Relaxed structures: Sn2CdBi2

In Sn2CdBi2, every Sn atom was replaced by Ge or Pb. Each began in the structure of Sn2CdBi2, and the atoms and the lattice relaxed within its symmetry.

Sn2CdBi2 (I4/mmm), unstable to distortion according to a learned potential, relaxed in PBEsol (VASP):
{"group": "I4/mmm", "cell": {"a": 4.13, "c": 17.158}, "sites": [["Bi", "4e", 0, 0, 0.4081], ["Cd", "2a", 0, 0, 0], ["Sn", "4d", 0, 0.5, 0.25]]}

Sn2CdBi2 (I4/mmm), unstable to distortion according to a learned potential, relaxed in PBEsol+SOC (our DFT code):
{"group": "I4/mmm", "cell": {"a": 4.151, "c": 17.264}, "sites": [["Bi", "4e", 0, 0, 0.4075], ["Cd", "2a", 0, 0, 0], ["Sn", "4d", 0, 0.5, 0.25]]}

Sn2CdBi2 (I4/mmm), unstable to distortion according to a learned potential, relaxed in r2SCAN (our DFT code):
{"group": "I4/mmm", "cell": {"a": 4.178, "c": 17.314}, "sites": [["Bi", "4e", 0, 0, 0.4088], ["Cd", "2a", 0, 0, 0], ["Sn", "4d", 0, 0.5, 0.25]]}

Sn2CdBi2 (I4/mmm), unstable to distortion according to a learned potential, relaxed in LDA (SIESTA):
{"group": "I4/mmm", "cell": {"a": 4.112, "c": 17.054}, "sites": [["Bi", "4e", 0, 0, 0.408], ["Cd", "2a", 0, 0, 0], ["Sn", "4d", 0, 0.5, 0.25]]}

Ge2CdBi2 (I4/mmm), relaxed in PBEsol+SOC (our DFT code):
{"group": "I4/mmm", "cell": {"a": 3.757, "c": 17.856}, "sites": [["Bi", "4e", 0, 0, 0.3983], ["Cd", "2a", 0, 0, 0], ["Ge", "4d", 0, 0.5, 0.25]]}

Ge2CdBi2 (I4/mmm), relaxed in r2SCAN (our DFT code):
{"group": "I4/mmm", "cell": {"a": 3.794, "c": 17.745}, "sites": [["Bi", "4e", 0, 0, 0.3997], ["Cd", "2a", 0, 0, 0], ["Ge", "4d", 0, 0.5, 0.25]]}

Ge2CdBi2 (I4/mmm), relaxed in HSE06 (our DFT code):
{"group": "I4/mmm", "cell": {"a": 3.821, "c": 17.413}, "sites": [["Bi", "4e", 0, 0, 0.3969], ["Cd", "2a", 0, 0, 0], ["Ge", "4d", 0, 0.5, 0.25]]}

Ge2CdBi2 (I4/mmm), relaxed in LDA (SIESTA):
{"group": "I4/mmm", "cell": {"a": 3.76, "c": 17.374}, "sites": [["Bi", "4e", 0, 0, 0.4004], ["Cd", "2a", 0, 0, 0], ["Ge", "4d", 0, 0.5, 0.25]]}

Pb2CdBi2 (I4/mmm), unstable to distortion according to a learned potential, relaxed in r2SCAN (our DFT code) (doubtful: it relaxed to a cell whose proportions differ from the given one's by over 8%):
{"group": "I4/mmm", "cell": {"a": 5.282, "c": 13.439}, "sites": [["Bi", "4e", 0, 0, 0.3832], ["Cd", "2a", 0, 0, 0], ["Pb", "4d", 0, 0.5, 0.25]]}

Pb2CdBi2 (I4/mmm), unstable to distortion according to a learned potential, relaxed in HSE06 (our DFT code) (doubtful: it relaxed to a cell whose proportions differ from the given one's by over 8%):
{"group": "I4/mmm", "cell": {"a": 5.215, "c": 13.637}, "sites": [["Bi", "4e", 0, 0, 0.3839], ["Cd", "2a", 0, 0, 0], ["Pb", "4d", 0, 0.5, 0.25]]}

Pb2CdBi2 (I4/mmm), unstable to distortion according to a learned potential, relaxed in LDA (SIESTA):
{"group": "I4/mmm", "cell": {"a": 4.835, "c": 14.423}, "sites": [["Bi", "4e", 0, 0, 0.392], ["Cd", "2a", 0, 0, 0], ["Pb", "4d", 0, 0.5, 0.25]]}

Ge2CdBi2 (I4/mmm), held on the lattice of Sn2CdBi2, relaxed in PBEsol (VASP):
{"group": "I4/mmm", "cell": {"a": 4.13, "c": 17.158}, "sites": [["Bi", "4e", 0, 0, 0.3979], ["Cd", "2a", 0, 0, 0], ["Ge", "4d", 0, 0.5, 0.25]]}

Ge2CdBi2 (I4/mmm), held on the lattice of Sn2CdBi2, relaxed in PBEsol+SOC (our DFT code):
{"group": "I4/mmm", "cell": {"a": 4.15, "c": 17.267}, "sites": [["Bi", "4e", 0, 0, 0.3953], ["Cd", "2a", 0, 0, 0], ["Ge", "4d", 0, 0.5, 0.25]]}

Ge2CdBi2 (I4/mmm), held on the lattice of Sn2CdBi2, relaxed in r2SCAN (our DFT code):
{"group": "I4/mmm", "cell": {"a": 4.178, "c": 17.318}, "sites": [["Bi", "4e", 0, 0, 0.3968], ["Cd", "2a", 0, 0, 0], ["Ge", "4d", 0, 0.5, 0.25]]}

Ge2CdBi2 (I4/mmm), held on the lattice of Sn2CdBi2, relaxed in HSE06 (our DFT code):
{"group": "I4/mmm", "cell": {"a": 4.188, "c": 17.139}, "sites": [["Bi", "4e", 0, 0, 0.3929], ["Cd", "2a", 0, 0, 0], ["Ge", "4d", 0, 0.5, 0.25]]}

Ge2CdBi2 (I4/mmm), held on the lattice of Sn2CdBi2, relaxed in LDA (SIESTA):
{"group": "I4/mmm", "cell": {"a": 4.112, "c": 17.055}, "sites": [["Bi", "4e", 0, 0, 0.3994], ["Cd", "2a", 0, 0, 0], ["Ge", "4d", 0, 0.5, 0.25]]}
